Relaxed structures: ZnCdV2O7

The Zn and Cd atoms of ZnCdV2O7 were arranged in different patterns on the sites that they share. All patterns used one cell of 22 atoms with 4 of these sites, and the atoms and the lattice relaxed.

ZnCdV2O7 (C2), C2 order with 100% unlike pairs, relaxed in PBEsol (VASP):
{"group": "C2", "cell": {"a": 6.769, "b": 8.718, "c": 4.952, "beta": 102.96}, "sites": [["Cd", "2b", 0, 0.2975, 0.5], ["O", "2a", 0, 0.0402, 0], ["O", "4c", 0.0966, 0.4965, 0.7829], ["O", "4c", 0.2048, 0.8351, 0.7306], ["O", "4c", 0.2404, 0.6556, 0.3018], ["V", "4c", 0.2305, 0.0029, 0.9055], ["Zn", "2b", 0, 0.6823, 0.5]]}

ZnCdV2O7 (C2), C2 order with 100% unlike pairs, relaxed in PBE (CP2K):
{"group": "C2", "cell": {"a": 7.029, "b": 8.818, "c": 4.991, "beta": 104.25}, "sites": [["Cd", "2b", 0, 0.2969, 0.5], ["O", "2a", 0, 0.0474, 0], ["O", "4c", 0.1025, 0.496, 0.7833], ["O", "4c", 0.1968, 0.8366, 0.734], ["O", "4c", 0.2434, 0.6515, 0.3051], ["V", "4c", 0.222, 0.0038, 0.9063], ["Zn", "2b", 0, 0.6798, 0.5]]}

ZnCdV2O7 (C2/m), C2 order with 67% unlike pairs, relaxed in PBE (CP2K):
{"group": "C2/m", "cell": {"a": 10.707, "b": 8.862, "c": 6.965, "beta": 114.52}, "sites": [["Cd", "4h", 0, 0.1971, 0.5], ["O", "4i", 0.1391, 0.5, 0.036], ["O", "4i", 0.1449, 0, 0.5547], ["O", "4i", 0.2228, 0.5, 0.7119], ["O", "8j", 0.102, 0.3376, 0.3416], ["O", "8j", 0.114, 0.1582, 0.9132], ["V", "4i", 0.1941, 0.5, 0.4449], ["V", "4i", 0.2112, 0, 0.0056], ["Zn", "4g", 0, 0.3129, 0]]}

ZnCdV2O7 (C2), C2 order with 33% unlike pairs, unstable to distortion according to a learned potential, relaxed in PBEsol (VASP):
{"group": "C2", "cell": {"a": 10.46, "b": 8.86, "c": 6.772, "beta": 113.27}, "sites": [["Cd", "2a", 0, 0.5646, 0], ["Cd", "2b", 0, 0.4307, 0.5], ["O", "4c", 0.1003, 0.5989, 0.3728], ["O", "4c", 0.1015, 0.3978, 0.8735], ["O", "4c", 0.1042, 0.9196, 0.3767], ["O", "4c", 0.1141, 0.0822, 0.8979], ["O", "4c", 0.1411, 0.232, 0.5482], ["O", "4c", 0.143, 0.7641, 0.0624], ["O", "4c", 0.2409, 0.7566, 0.7421], ["V", "4c", 0.1976, 0.7553, 0.4634], ["V", "4c", 0.2041, 0.2464, 0.9787], ["Zn", "2a", 0, 0.9416, 0], ["Zn", "2b", 0, 0.0573, 0.5]]}
